Cubic Ti3VNi2 from first principles

The starting structure is that of Ti2Co (Fd-3m), with the Ti on one of its sites replaced by V, and Co replaced by Ni.

Method
VASP relaxed the atoms and the lattice in PBE, with PBE PAW potentials (Ti_pv, V_pv, Ni_pv), a 520 eV cutoff, Gaussian smearing of 0.1 eV and 4×4×4 k-points along the computed cell's own vectors. The spins are collinear and spin–orbit coupling is left out, so no moment has an orbital part. An atom's moment is the part within a sphere round it, so the atoms' moments needn't add up to the cell's.

Computing times, on virtual CPUs of a shared Intel Xeon server
Method | k-points | Work | Runs | Total CPU time
PBE (VASP) | 4×4×4 | 1 cell of 24 atoms, relaxed | 4 | 3.7 h
A total includes any relaxation, mostly from another method's geometry, and further runs for band edges, spin states, other properties or references, whose cells and meshes can differ.

The PBE formation energy is against the pure elements, each relaxed by the same method, and has no fitted corrections. In a test on known compounds, such values lay typically 0.05 eV per atom from measured enthalpies, and over 0.18 in one case of ten. It doesn't show whether the crystal is stable against other compounds.

Structure
The crystal is cubic (Fd-3m). Its 24-atom cell in fractional coordinates:
a, b, c = 7.87, 7.87, 7.87 Å; α, β, γ = 60°, 60°, 60°
Ti 0.3084 0.3084 0.6916
Ti 0.6916 0.6916 0.3084
Ti 0.3084 0.6916 0.3084
Ti 0.6916 0.3084 0.6916
Ti 0.6916 0.3084 0.3084
Ti 0.3084 0.6916 0.6916
Ti 0.9416 0.9416 0.5584
Ti 0.5584 0.5584 0.9416
Ti 0.9416 0.5584 0.9416
Ti 0.5584 0.9416 0.5584
Ti 0.5584 0.9416 0.9416
Ti 0.9416 0.5584 0.5584
V 0.625 0.125 0.125
V 0.125 0.625 0.125
V 0.125 0.125 0.625
V 0.125 0.125 0.125
Ni 0.0007 0.3331 0.3331
Ni 0.3331 0.0007 0.3331
Ni 0.3331 0.3331 0.0007
Ni 0.3331 0.3331 0.3331
Ni 0.2493 0.9169 0.9169
Ni 0.9169 0.2493 0.9169
Ni 0.9169 0.9169 0.2493
Ni 0.9169 0.9169 0.9169

Spin moments in μB, in the same order of atoms:
PBE: 0.00 0.00 0.00 0.00 0.00 0.00 0.00 0.00 0.00 0.00 0.00 0.00 0.00 0.00 0.00 0.00 0.00 0.00 0.00 0.00 0.00 0.00 0.00 0.00

Results
Net spin moment of the 24-atom cell: PBE gives 0.00 μB
Formation energy: PBE gives −0.240 eV/atom
Volume: PBE gives 14.36 Å³ per atom

In PBE the state given has no atom with a moment of 0.1 μB or more, and no gap or one of under 0.1 eV. Its spins started with sizes of 2.5 μB on V and 1.5 μB on Ni. The crystal was first relaxed from a start with parallel spins, and two other patterns of signs were then tried at that geometry. Both ended with much the same moments as the first. An order that wasn't tried may lie lower. The relaxation kept the symmetry of the atoms and their starting spins. Any distortions of under 0.02 Å were then averaged out.